Relaxed structures: HfTiGe2O8

Biaxial strain was applied to HfTiGe2O8 in the (001) plane. Positive strain is tensile. Indices refer to the conventional cell of the ordered crystal (Imm2). On the tetragonal axes of the simpler crystal in which Ti and Hf aren't told apart, (001) is of the type {001}. The atoms and the rest of the lattice relaxed, so that the only stress is the imposed one.

HfTiGe2O8 (Imm2), -0.75% biaxial strain in the (001) plane, relaxed in HSE06 (VASP):
{"group": "Imm2", "cell": {"a": 6.335, "b": 6.436, "c": 6.03}, "sites": [["Ge", "2a", 0, 0, 0.7553], ["Ge", "2b", 0, 0.5, 0.5018], ["Hf", "2b", 0, 0.5, 0.9994], ["O", "4c", 0.1979, 0.5, 0.7289], ["O", "4c", 0.1988, 0.5, 0.2684], ["O", "4d", 0, 0.1872, 0.9925], ["O", "4d", 0, 0.1915, 0.5083], ["Ti", "2a", 0, 0, 0.2475]]}

HfTiGe2O8 (Imm2), -0.75% biaxial strain in the (001) plane, relaxed in PBEsol (GPAW):
{"group": "Imm2", "cell": {"a": 6.366, "b": 6.458, "c": 6.082}, "sites": [["Ge", "2a", 0, 0, 0.7549], ["Ge", "2b", 0, 0.5, 0.5021], ["Hf", "2b", 0, 0.5, 0.9991], ["O", "4c", 0.1985, 0.5, 0.7294], ["O", "4c", 0.199, 0.5, 0.2677], ["O", "4d", 0, 0.1868, 0.9935], ["O", "4d", 0, 0.1917, 0.5077], ["Ti", "2a", 0, 0, 0.2472]]}

HfTiGe2O8 (Imm2), -0.75% biaxial strain in the (001) plane, relaxed in r2SCAN (VASP):
{"group": "Imm2", "cell": {"a": 6.348, "b": 6.443, "c": 6.056}, "sites": [["Ge", "2a", 0, 0, 0.7555], ["Ge", "2b", 0, 0.5, 0.5019], ["Hf", "2b", 0, 0.5, 0.9995], ["O", "4c", 0.1977, 0.5, 0.7294], ["O", "4c", 0.199, 0.5, 0.2678], ["O", "4d", 0, 0.1877, 0.992], ["O", "4d", 0, 0.1922, 0.5086], ["Ti", "2a", 0, 0, 0.2477]]}

HfTiGe2O8 (Imm2), -0.75% biaxial strain in the (001) plane, relaxed in BEEF-vdW (VASP):
{"group": "Imm2", "cell": {"a": 6.435, "b": 6.531, "c": 6.123}, "sites": [["Ge", "2a", 0, 0, 0.7561], ["Ge", "2b", 0, 0.5, 0.5023], ["Hf", "2b", 0, 0.5, 0.9992], ["O", "4c", 0.1976, 0.5, 0.7307], ["O", "4c", 0.1982, 0.5, 0.2665], ["O", "4d", 0, 0.1878, 0.9933], ["O", "4d", 0, 0.191, 0.507], ["Ti", "2a", 0, 0, 0.2474]]}

HfTiGe2O8 (Imm2), +0.75% biaxial strain in the (001) plane, relaxed in HSE06 (VASP):
{"group": "Imm2", "cell": {"a": 6.431, "b": 6.534, "c": 5.971}, "sites": [["Ge", "2a", 0, 0, 0.7553], ["Ge", "2b", 0, 0.5, 0.5018], ["Hf", "2b", 0, 0.5, 0.9992], ["O", "4c", 0.1977, 0.5, 0.729], ["O", "4c", 0.1982, 0.5, 0.2685], ["O", "4d", 0, 0.1875, 0.9926], ["O", "4d", 0, 0.1901, 0.5081], ["Ti", "2a", 0, 0, 0.2474]]}

HfTiGe2O8 (Imm2), +0.75% biaxial strain in the (001) plane, relaxed in PBEsol (GPAW):
{"group": "Imm2", "cell": {"a": 6.462, "b": 6.556, "c": 6.018}, "sites": [["Ge", "2a", 0, 0, 0.755], ["Ge", "2b", 0, 0.5, 0.5022], ["Hf", "2b", 0, 0.5, 0.9989], ["O", "4c", 0.1986, 0.5, 0.7296], ["O", "4c", 0.1989, 0.5, 0.2677], ["O", "4d", 0, 0.1873, 0.9938], ["O", "4d", 0, 0.1908, 0.5073], ["Ti", "2a", 0, 0, 0.2471]]}

HfTiGe2O8 (Imm2), +0.75% biaxial strain in the (001) plane, relaxed in r2SCAN (VASP):
{"group": "Imm2", "cell": {"a": 6.444, "b": 6.54, "c": 5.996}, "sites": [["Ge", "2a", 0, 0, 0.7553], ["Ge", "2b", 0, 0.5, 0.502], ["Hf", "2b", 0, 0.5, 0.9993], ["O", "4c", 0.1976, 0.5, 0.7296], ["O", "4c", 0.1986, 0.5, 0.2678], ["O", "4d", 0, 0.1881, 0.9922], ["O", "4d", 0, 0.1912, 0.5082], ["Ti", "2a", 0, 0, 0.2476]]}

HfTiGe2O8 (Imm2), +0.75% biaxial strain in the (001) plane, relaxed in BEEF-vdW (VASP):
{"group": "Imm2", "cell": {"a": 6.533, "b": 6.63, "c": 6.064}, "sites": [["Ge", "2a", 0, 0, 0.756], ["Ge", "2b", 0, 0.5, 0.5023], ["Hf", "2b", 0, 0.5, 0.9989], ["O", "4c", 0.1972, 0.5, 0.7309], ["O", "4c", 0.1976, 0.5, 0.2665], ["O", "4d", 0, 0.1881, 0.9936], ["O", "4d", 0, 0.1895, 0.5067], ["Ti", "2a", 0, 0, 0.2473]]}

HfTiGe2O8 (Imm2), +1.5% biaxial strain in the (001) plane, relaxed in HSE06 (VASP):
{"group": "Imm2", "cell": {"a": 6.479, "b": 6.582, "c": 5.944}, "sites": [["Ge", "2a", 0, 0, 0.7552], ["Ge", "2b", 0, 0.5, 0.5017], ["Hf", "2b", 0, 0.5, 0.999], ["O", "4c", 0.1975, 0.5, 0.729], ["O", "4c", 0.1978, 0.5, 0.2686], ["O", "4d", 0, 0.1875, 0.9927], ["O", "4d", 0, 0.1892, 0.508], ["Ti", "2a", 0, 0, 0.2474]]}

HfTiGe2O8 (Imm2), +1.5% biaxial strain in the (001) plane, relaxed in PBEsol (GPAW):
{"group": "Imm2", "cell": {"a": 6.51, "b": 6.605, "c": 5.989}, "sites": [["Ge", "2a", 0, 0, 0.7551], ["Ge", "2b", 0, 0.5, 0.5022], ["Hf", "2b", 0, 0.5, 0.9988], ["O", "4c", 0.1985, 0.5, 0.7297], ["O", "4c", 0.1988, 0.5, 0.2677], ["O", "4d", 0, 0.1875, 0.9939], ["O", "4d", 0, 0.1902, 0.5071], ["Ti", "2a", 0, 0, 0.2471]]}

HfTiGe2O8 (Imm2), +1.5% biaxial strain in the (001) plane, relaxed in r2SCAN (VASP):
{"group": "Imm2", "cell": {"a": 6.492, "b": 6.589, "c": 5.968}, "sites": [["Ge", "2a", 0, 0, 0.7553], ["Ge", "2b", 0, 0.5, 0.502], ["Hf", "2b", 0, 0.5, 0.9992], ["O", "4c", 0.1974, 0.5, 0.7297], ["O", "4c", 0.1983, 0.5, 0.2679], ["O", "4d", 0, 0.1882, 0.9923], ["O", "4d", 0, 0.1904, 0.5081], ["Ti", "2a", 0, 0, 0.2475]]}

HfTiGe2O8 (Imm2), +1.5% biaxial strain in the (001) plane, relaxed in BEEF-vdW (VASP):
{"group": "Imm2", "cell": {"a": 6.581, "b": 6.679, "c": 6.037}, "sites": [["Ge", "2a", 0, 0, 0.756], ["Ge", "2b", 0, 0.5, 0.5023], ["Hf", "2b", 0, 0.5, 0.9988], ["O", "4c", 0.1969, 0.5, 0.731], ["O", "4c", 0.1971, 0.5, 0.2665], ["O", "4d", 0, 0.1881, 0.9938], ["O", "4d", 0, 0.1886, 0.5066], ["Ti", "2a", 0, 0, 0.2472]]}

HfTiGe2O8 (Imm2), +1.5% biaxial strain in the (001) plane, other dimensions held, relaxed in HSE06 (VASP):
{"group": "Imm2", "cell": {"a": 6.479, "b": 6.582, "c": 6.0}, "sites": [["Ge", "2a", 0, 0, 0.7554], ["Ge", "2b", 0, 0.5, 0.5019], ["Hf", "2b", 0, 0.5, 0.999], ["O", "4c", 0.197, 0.5, 0.7291], ["O", "4c", 0.1972, 0.5, 0.2685], ["O", "4d", 0, 0.1872, 0.9927], ["O", "4d", 0, 0.1888, 0.508], ["Ti", "2a", 0, 0, 0.2471]]}

HfTiGe2O8 (Imm2), +1.5% biaxial strain in the (001) plane, other dimensions held, relaxed in PBEsol (GPAW):
{"group": "Imm2", "cell": {"a": 6.51, "b": 6.605, "c": 6.049}, "sites": [["Ge", "2a", 0, 0, 0.7552], ["Ge", "2b", 0, 0.5, 0.5024], ["Hf", "2b", 0, 0.5, 0.9988], ["O", "4c", 0.1979, 0.5, 0.7299], ["O", "4c", 0.1981, 0.5, 0.2676], ["O", "4d", 0, 0.1871, 0.9938], ["O", "4d", 0, 0.1896, 0.5071], ["Ti", "2a", 0, 0, 0.2467]]}

HfTiGe2O8 (Imm2), +1.5% biaxial strain in the (001) plane, other dimensions held, relaxed in r2SCAN (VASP):
{"group": "Imm2", "cell": {"a": 6.492, "b": 6.589, "c": 6.026}, "sites": [["Ge", "2a", 0, 0, 0.7555], ["Ge", "2b", 0, 0.5, 0.5022], ["Hf", "2b", 0, 0.5, 0.9992], ["O", "4c", 0.197, 0.5, 0.7298], ["O", "4c", 0.1977, 0.5, 0.2678], ["O", "4d", 0, 0.1878, 0.9922], ["O", "4d", 0, 0.19, 0.5081], ["Ti", "2a", 0, 0, 0.2472]]}

HfTiGe2O8 (Imm2), +1.5% biaxial strain in the (001) plane, other dimensions held, relaxed in BEEF-vdW (VASP):
{"group": "Imm2", "cell": {"a": 6.581, "b": 6.679, "c": 6.093}, "sites": [["Ge", "2a", 0, 0, 0.7562], ["Ge", "2b", 0, 0.5, 0.5024], ["Hf", "2b", 0, 0.5, 0.9987], ["O", "4c", 0.1966, 0.5, 0.7311], ["O", "4c", 0.1966, 0.5, 0.2664], ["O", "4d", 0, 0.1878, 0.9938], ["O", "4d", 0, 0.1883, 0.5065], ["Ti", "2a", 0, 0, 0.247]]}
